Relaxed structures: In3SbSe2

In In3SbSe2, a fraction x of the Se atoms was replaced by S. Every composition used one cell of 12 atoms with 4 of these sites, and the atoms and the lattice relaxed.

In3SbSe2 (Fmmm), relaxed in r2SCAN:
{"group": "Fmmm", "cell": {"a": 5.989, "b": 5.993, "c": 17.517}, "sites": [["In", "4a", 0, 0, 0], ["In", "8i", 0, 0, 0.3304], ["Sb", "4b", 0, 0, 0.5], ["Se", "8i", 0, 0, 0.172]]}

In3SbSe2 (Fmmm), relaxed in PBEsol:
{"group": "Fmmm", "cell": {"a": 5.92, "b": 5.924, "c": 17.419}, "sites": [["In", "4a", 0, 0, 0], ["In", "8i", 0, 0, 0.3304], ["Sb", "4b", 0, 0, 0.5], ["Se", "8i", 0, 0, 0.1708]]}

In3SbSe2 (Fmmm), relaxed in HSE06:
{"group": "Fmmm", "cell": {"a": 5.983, "b": 5.99, "c": 17.47}, "sites": [["In", "4a", 0, 0, 0], ["In", "8i", 0, 0, 0.3303], ["Sb", "4b", 0, 0, 0.5], ["Se", "8i", 0, 0, 0.1719]]}

In3SbSe2 (Fmmm), relaxed in HISS+SOC:
{"group": "Fmmm", "cell": {"a": 5.959, "b": 5.966, "c": 17.393}, "sites": [["In", "4a", 0, 0, 0], ["In", "8i", 0, 0, 0.3302], ["Sb", "4b", 0, 0, 0.5], ["Se", "8i", 0, 0, 0.1724]]}

In6Sb2Se3S (Amm2), relaxed in PBEsol:
{"group": "Amm2", "cell": {"a": 5.902, "b": 5.9, "c": 17.295}, "sites": [["In", "2a", 0, 0, 0.0104], ["In", "2a", 0, 0, 0.3261], ["In", "2a", 0, 0, 0.6695], ["In", "2b", 0.5, 0, 0.1692], ["In", "2b", 0.5, 0, 0.4985], ["In", "2b", 0.5, 0, 0.8295], ["S", "2a", 0, 0, 0.1723], ["Sb", "2a", 0, 0, 0.4987], ["Sb", "2b", 0.5, 0, 0.9995], ["Se", "2a", 0, 0, 0.8284], ["Se", "2b", 0.5, 0, 0.3285], ["Se", "2b", 0.5, 0, 0.6693]]}

In3SbSeS (Cmcm), relaxed in PBEsol:
{"group": "Cmcm", "cell": {"a": 5.871, "b": 17.177, "c": 5.876}, "sites": [["In", "4c", 0, 0.0794, 0.25], ["In", "4c", 0, 0.2614, 0.75], ["In", "4c", 0, 0.423, 0.25], ["S", "4c", 0, 0.4233, 0.75], ["Sb", "4c", 0, 0.2506, 0.25], ["Se", "4c", 0, 0.0807, 0.75]]}

In3SbSeS (Cmcm), relaxed in HSE06:
{"group": "Cmcm", "cell": {"a": 5.926, "b": 17.274, "c": 5.931}, "sites": [["In", "4c", 0, 0.0798, 0.25], ["In", "4c", 0, 0.262, 0.75], ["In", "4c", 0, 0.4231, 0.25], ["S", "4c", 0, 0.424, 0.75], ["Sb", "4c", 0, 0.2505, 0.25], ["Se", "4c", 0, 0.0788, 0.75]]}

In3SbSeS (Cmcm), relaxed in HISS+SOC:
{"group": "Cmcm", "cell": {"a": 5.905, "b": 17.186, "c": 5.908}, "sites": [["In", "4c", 0, 0.0798, 0.25], ["In", "4c", 0, 0.2624, 0.75], ["In", "4c", 0, 0.4231, 0.25], ["S", "4c", 0, 0.4244, 0.75], ["Sb", "4c", 0, 0.2505, 0.25], ["Se", "4c", 0, 0.0781, 0.75]]}

In6Sb2SeS3 (Amm2), unstable to distortion according to a learned potential, relaxed in PBEsol:
{"group": "Amm2", "cell": {"a": 5.852, "b": 5.851, "c": 17.032}, "sites": [["In", "2a", 0, 0, 0.3255], ["In", "2a", 0, 0, 0.6726], ["In", "2a", 0, 0, 0.9967], ["In", "2b", 0.5, 0, 0.1701], ["In", "2b", 0.5, 0, 0.5092], ["In", "2b", 0.5, 0, 0.8265], ["S", "2a", 0, 0, 0.1718], ["S", "2a", 0, 0, 0.8262], ["S", "2b", 0.5, 0, 0.6719], ["Sb", "2a", 0, 0, 0.4996], ["Sb", "2b", 0.5, 0, 0.9993], ["Se", "2b", 0.5, 0, 0.3307]]}

In3SbS2 (Fmmm), relaxed in r2SCAN:
{"group": "Fmmm", "cell": {"a": 5.888, "b": 5.89, "c": 17.005}, "sites": [["In", "4a", 0, 0, 0], ["In", "8i", 0, 0, 0.3268], ["S", "8i", 0, 0, 0.1734], ["Sb", "4b", 0, 0, 0.5]]}

In3SbS2 (Fmmm), relaxed in PBEsol:
{"group": "Fmmm", "cell": {"a": 5.826, "b": 5.828, "c": 16.89}, "sites": [["In", "4a", 0, 0, 0], ["In", "8i", 0, 0, 0.3266], ["S", "8i", 0, 0, 0.172], ["Sb", "4b", 0, 0, 0.5]]}

In3SbS2 (Fmmm), relaxed in HSE06:
{"group": "Fmmm", "cell": {"a": 5.893, "b": 5.9, "c": 16.923}, "sites": [["In", "4a", 0, 0, 0], ["In", "8i", 0, 0, 0.3266], ["S", "8i", 0, 0, 0.1733], ["Sb", "4b", 0, 0, 0.5]]}

In3SbS2 (Fmmm), relaxed in HISS+SOC:
{"group": "Fmmm", "cell": {"a": 5.874, "b": 5.876, "c": 16.835}, "sites": [["In", "4a", 0, 0, 0], ["In", "8i", 0, 0, 0.3265], ["S", "8i", 0, 0, 0.174], ["Sb", "4b", 0, 0, 0.5]]}
